Trigonal ScLaBiAlO6 from first principles

This crystal was derived from ScIn2AlO6 (R3; itself made from In2O3 by substitution) by replacing In by Ga, then replacing 50% of the Ga by Bi in an ordered pattern, then replacing Ga by La.

How was it computed?
Our DFT code relaxed the cell in PBE, with our DFT code's soft PAW datasets, plane waves to 420 eV, Gaussian smearing of 0.02 eV. That geometry also served for the hybrid r2SCAN0 (VASP). A copy was also relaxed with the machine-learned potential SevenNet-l3i5.

Computing times, on virtual CPUs of a shared Intel Xeon (Granite Rapids) server
Method | k-points | One run
PBE (our DFT code) | 6×6×6 | 82 s on 1 CPU
r2SCAN0 (VASP) | 3×3×3 | not given
SevenNet-l3i5 | n/a | 1.7 s on 1 CPU
One run is the wall time to compute the 10-atom cell from scratch, at fixed geometry with those k-points, plus any analysis of its bands, orbitals and charges, which differs between methods.

Spin-orbit coupling is left out of the properties listed below, though the crystal holds Bi.

Where are the atoms?
The crystal is trigonal (R3). Its primitive cell in POSCAR format:
ScLaBiAlO6
1.0
2.8515 1.6463 4.8202
-2.8515 1.6463 4.8202
0 -3.2927 4.8202
O Al Sc Bi La
6 1 1 1 1
Direct
0.0056 0.7434 0.4902
0.7434 0.4902 0.0056
0.4902 0.0056 0.7434
0.89 0.2746 0.5945
0.5945 0.89 0.2746
0.2746 0.5945 0.89
0.6511 0.6511 0.6511
0.861 0.861 0.861
0.3577 0.3577 0.3577
0.132 0.132 0.132

What is known of its stability?
At 0 K, PBE finds no imaginary vibration at the zone centre, though SevenNet-l3i5 finds a vibration that is very soft or unstable.

What does the calculation predict?
Band gap (eV): PBE gives 2.72, r2SCAN0 gives 4.69
Formation energy (eV/atom): PBE gives −2.593, SevenNet-l3i5 gives −2.623
Volume per atom (Å³): PBE gives 13.58, SevenNet-l3i5 gives 13.55
Bulk modulus (GPa): PBE gives 141, SevenNet-l3i5 gives 137

In PBE the gap is indirect; the valence edge is mainly O p; the conduction edge is mainly Bi p and O p.